Relaxed structures: Ti2HfCN2

Biaxial strain was applied to Ti2HfCN2 in the (0001) plane. Positive strain is tensile. The atoms and the rest of the lattice relaxed, so that the only stress is the imposed one.

Ti2HfCN2 (P3m1), -1.2% biaxial strain in the (0001) plane, relaxed in PBEsol (ABINIT):
{"group": "P3m1", "cell": {"a": 3.045, "c": 7.547}, "sites": [["C", "1b", "1/3", "2/3", 0.1541], ["Hf", "1c", "2/3", "1/3", 0.3322], ["N", "1a", 0, 0, 0.5143], ["N", "1c", "2/3", "1/3", 0.8298], ["Ti", "1a", 0, 0, 0.9937], ["Ti", "1b", "1/3", "2/3", 0.6759]]}

Ti2HfCN2 (P3m1), +1.2% biaxial strain in the (0001) plane, relaxed in PBEsol (ABINIT):
{"group": "P3m1", "cell": {"a": 3.119, "c": 7.431}, "sites": [["C", "1b", "1/3", "2/3", 0.1554], ["Hf", "1c", "2/3", "1/3", 0.3317], ["N", "1a", 0, 0, 0.5134], ["N", "1c", "2/3", "1/3", 0.8292], ["Ti", "1a", 0, 0, 0.9927], ["Ti", "1b", "1/3", "2/3", 0.6776]]}

Ti2HfCN2 (P3m1), +2.4% biaxial strain in the (0001) plane, relaxed in PBEsol (ABINIT):
{"group": "P3m1", "cell": {"a": 3.156, "c": 7.376}, "sites": [["C", "1b", "1/3", "2/3", 0.1562], ["Hf", "1c", "2/3", "1/3", 0.3314], ["N", "1a", 0, 0, 0.5128], ["N", "1c", "2/3", "1/3", 0.8288], ["Ti", "1a", 0, 0, 0.992], ["Ti", "1b", "1/3", "2/3", 0.6788]]}

Ti2HfCN2 (P3m1), +2.4% biaxial strain in the (0001) plane, other dimensions held, relaxed in PBEsol (ABINIT):
{"group": "P3m1", "cell": {"a": 3.156, "c": 7.487}, "sites": [["C", "1b", "1/3", "2/3", 0.1563], ["Hf", "1c", "2/3", "1/3", 0.3313], ["N", "1a", 0, 0, 0.5125], ["N", "1c", "2/3", "1/3", 0.8289], ["Ti", "1a", 0, 0, 0.9928], ["Ti", "1b", "1/3", "2/3", 0.6782]]}
